Relaxed structures: LaZn3Si

One point defect at a time was put into LaZn3Si: Zn-on-Si antisite; Zn vacancy (4-fold site); La-on-Zn antisite (4-fold site). The perfect cell has 25 atoms. Its lattice was held, and the atoms relaxed.

A neutral Zn-on-Si antisite in LaZn3Si (I4mm), 25-atom cell, relaxed in r2SCAN:
{"group": "I4", "cell": {"a": 9.387, "c": 10.64}, "sites": [["La", "2a", 0, 0, 0.9912], ["La", "8c", 0.1001, 0.3007, 0.4997], ["Si", "8c", 0.0992, 0.2989, 0.108], ["Zn", "2a", 0, 0, 0.3834], ["Zn", "2a", 0, 0, 0.6183], ["Zn", "4b", 0, 0.5, 0.2451], ["Zn", "8c", 0.0995, 0.8043, 0.2446], ["Zn", "8c", 0.1016, 0.7949, 0.7448], ["Zn", "8c", 0.1018, 0.3004, 0.876]]}

A neutral Zn-on-Si antisite in LaZn3Si (I4mm), 25-atom cell, relaxed in PBEsol:
{"group": "I4", "cell": {"a": 9.287, "c": 10.547}, "sites": [["La", "2a", 0, 0, 0.9919], ["La", "8c", 0.1001, 0.3012, 0.5007], ["Si", "8c", 0.0994, 0.2989, 0.1069], ["Zn", "2a", 0, 0, 0.3844], ["Zn", "2a", 0, 0, 0.618], ["Zn", "4b", 0, 0.5, 0.2446], ["Zn", "8c", 0.0991, 0.8045, 0.2443], ["Zn", "8c", 0.1015, 0.7948, 0.745], ["Zn", "8c", 0.1022, 0.3007, 0.8761]]}

A neutral Zn vacancy (4-fold site) in LaZn3Si (I4mm), 25-atom cell, relaxed in r2SCAN:
24
Lattice="-6.2968 -2.0989 5.3199 -2.0989 6.2968 -5.3199 -6.2968 -2.0989 -5.3199" pbc="T T T"
Zn -8.411 2.169 -8.059
Zn -6.329 4.202 -8.034
Zn -8.422 4.184 -6.564
La -6.297 2.099 -5.329
La -10.509 2.123 -5.225
Si -12.594 0 -4.173
Si -8.415 -0.045 -4.233
Si -4.179 4.243 -4.233
Si -4.239 0.009 -4.085
Si -8.355 4.189 -4.085
Zn -8.396 -2.099 -2.713
Zn -10.48 -0.07 -2.739
Zn -6.386 -0.022 -2.713
Zn -8.384 2.052 -2.72
Zn -4.209 2.145 -2.72
Zn -6.208 4.22 -2.713
Zn -10.492 2.032 -1.372
Zn -2.102 2.166 -1.372
Zn -6.297 2.099 -1.309
Zn -10.468 -2.085 -1.244
La -4.211 -0.015 -0.08
La -8.381 -0.024 0.095
Zn -6.265 -0.004 2.606
La -6.283 -2.084 5.24

A neutral Zn vacancy (4-fold site) in LaZn3Si (I4mm), 25-atom cell, relaxed in PBEsol:
24
Lattice="-6.2298 -2.0766 5.2733 -2.0766 6.2298 -5.2733 -6.2298 -2.0766 -5.2733" pbc="T T T"
Zn -8.329 2.138 -7.982
Zn -6.278 4.151 -7.963
Zn -8.339 4.14 -6.496
La -6.23 2.077 -5.277
La -10.394 2.092 -5.172
Si -8.319 -0.047 -4.212
Si -4.141 4.2 -4.212
Si -12.46 0 -4.138
Si -4.166 0.012 -4.04
Si -8.293 4.142 -4.04
Zn -8.306 -2.077 -2.694
Zn -10.36 -0.061 -2.709
Zn -6.31 -0.025 -2.693
Zn -8.287 2.017 -2.704
Zn -4.173 2.136 -2.704
Zn -6.149 4.178 -2.693
Zn -10.385 2.063 -1.383
Zn -2.075 2.09 -1.383
Zn -6.23 2.077 -1.296
Zn -10.35 -2.063 -1.223
La -4.172 -0.011 -0.059
La -8.295 -0.015 0.101
Zn -6.181 0.002 2.584
La -6.211 -2.066 5.214

A neutral La-on-Zn antisite (4-fold site) in LaZn3Si (I4mm), 25-atom cell, relaxed in r2SCAN:
25
Lattice="-6.2968 -2.0989 5.3199 -2.0989 6.2968 -5.3199 -6.2968 -2.0989 -5.3199" pbc="T T T"
Zn -8.38 2.267 -8.19
Zn -6.33 4.115 -8.044
Zn -8.407 0.499 -6.6
Zn -8.417 4.189 -6.618
La -10.56 2.125 -5.307
La -6.297 2.099 -5.256
Si -8.423 -0.049 -4.254
Si -4.17 4.246 -4.254
Si -4.266 0.016 -4.163
Si -8.327 4.182 -4.163
Zn -10.511 -0.168 -2.87
Zn -8.396 -2.099 -2.715
Zn -6.383 -0.018 -2.715
Zn -8.394 1.992 -2.72
Zn -4.199 2.206 -2.721
Zn -6.211 4.216 -2.715
Zn -6.297 2.099 -1.366
Zn -10.473 -2.09 -1.298
Zn -10.483 1.6 -1.28
La -12.541 -4.171 0.016
La -8.331 -0.026 0.013
La -4.251 -0.027 0.016
Si -6.297 2.099 1.04
Zn -6.263 0.083 2.596
La -8.396 -2.099 3.088

A neutral La-on-Zn antisite (4-fold site) in LaZn3Si (I4mm), 25-atom cell, relaxed in PBEsol:
25
Lattice="-6.2298 -2.0766 5.2733 -2.0766 6.2298 -5.2733 -6.2298 -2.0766 -5.2733" pbc="T T T"
Zn -8.291 2.252 -8.141
Zn -6.262 4.073 -7.978
Zn -8.31 0.514 -6.545
Zn -8.326 4.128 -6.543
La -10.447 2.108 -5.249
La -6.23 2.077 -5.179
Si -8.328 -0.056 -4.227
Si -4.132 4.209 -4.227
Si -4.212 0.017 -4.117
Si -8.247 4.136 -4.117
Zn -10.399 -0.176 -2.867
Zn -8.306 -2.077 -2.691
Zn -6.313 -0.036 -2.689
Zn -8.319 1.965 -2.702
Zn -4.141 2.188 -2.702
Zn -6.146 4.189 -2.689
Zn -6.23 2.077 -1.369
Zn -10.363 -2.051 -1.27
Zn -10.379 1.563 -1.272
La -12.409 -4.125 0.002
La -8.242 -0.031 0.025
La -4.203 -0.028 0.002
Si -6.23 2.077 1.013
Zn -6.198 0.08 2.569
La -8.306 -2.077 3.095
